Relaxed structures: Ba2SrFeO6

In Ba2SrFeO6, a fraction x of the Ba atoms was replaced by Ca. Every composition used one cell of 20 atoms with 4 of these sites, and the atoms and the lattice relaxed.

Ba3CaSr2Fe2O12 (P-4), spin-polarized, unstable to distortion according to a learned potential, relaxed in r2SCAN (VASP):
{"group": "P-4", "cell": {"a": 5.889, "c": 8.398}, "sites": [["Ba", "1a", 0, 0, 0], ["Ba", "1c", 0.5, 0.5, 0], ["Ba", "1d", 0.5, 0.5, 0.5], ["Ca", "1b", 0, 0, 0.5], ["Fe", "2g", 0, 0.5, 0.7494], ["O", "2g", 0, 0.5, 0.5316], ["O", "2g", 0, 0.5, 0.9662], ["O", "4h", 0.1675, 0.7666, 0.7165], ["O", "4h", 0.26, 0.3247, 0.7542], ["Sr", "2g", 0, 0.5, 0.2483]]}

BaCaSrFeO6 (I-4), spin-polarized, relaxed in PBEsol (VASP):
{"group": "I-4", "cell": {"a": 5.717, "c": 8.412}, "sites": [["Ba", "2d", 0, 0.5, 0.75], ["Ca", "2c", 0, 0.5, 0.25], ["Fe", "2b", 0, 0, 0.5], ["O", "4e", 0, 0, 0.279], ["O", "8g", 0.1367, 0.29, 0.4809], ["Sr", "2a", 0, 0, 0]]}

BaCaSrFeO6 (I-4), spin-polarized, relaxed in r2SCAN (VASP):
{"group": "I-4", "cell": {"a": 5.726, "c": 8.549}, "sites": [["Ba", "2d", 0, 0.5, 0.75], ["Ca", "2c", 0, 0.5, 0.25], ["Fe", "2b", 0, 0, 0.5], ["O", "4e", 0, 0, 0.2784], ["O", "8g", 0.1325, 0.2906, 0.4833], ["Sr", "2a", 0, 0, 0]]}

BaCa3Sr2Fe2O12 (P-4), spin-polarized, unstable to distortion according to a learned potential, relaxed in r2SCAN (VASP):
{"group": "P-4", "cell": {"a": 5.64, "c": 8.497}, "sites": [["Ba", "1a", 0, 0, 0], ["Ca", "1b", 0, 0, 0.5], ["Ca", "1c", 0.5, 0.5, 0], ["Ca", "1d", 0.5, 0.5, 0.5], ["Fe", "2g", 0, 0.5, 0.7421], ["O", "2g", 0, 0.5, 0.5229], ["O", "2g", 0, 0.5, 0.9669], ["O", "4h", 0.1236, 0.7974, 0.7323], ["O", "4h", 0.3054, 0.3815, 0.749], ["Sr", "2g", 0, 0.5, 0.2493]]}

Ca2SrFeO6 (I4/m), spin-polarized, relaxed in PBEsol (VASP):
{"group": "I4/m", "cell": {"a": 5.535, "c": 8.333}, "sites": [["Ca", "4d", 0, 0.5, 0.25], ["Fe", "2b", 0, 0, 0.5], ["O", "4e", 0, 0, 0.2782], ["O", "8h", 0.1121, 0.3131, 0.5], ["Sr", "2a", 0, 0, 0]]}

Ca2SrFeO6 (I4/m), spin-polarized, relaxed in r2SCAN (VASP) (doubtful):
{"group": "I4/m", "cell": {"a": 5.558, "c": 8.408}, "sites": [["Ca", "4d", 0, 0.5, 0.25], ["Fe", "2b", 0, 0, 0.5], ["O", "4e", 0, 0, 0.2774], ["O", "8h", 0.1112, 0.3106, 0.5], ["Sr", "2a", 0, 0, 0]]}
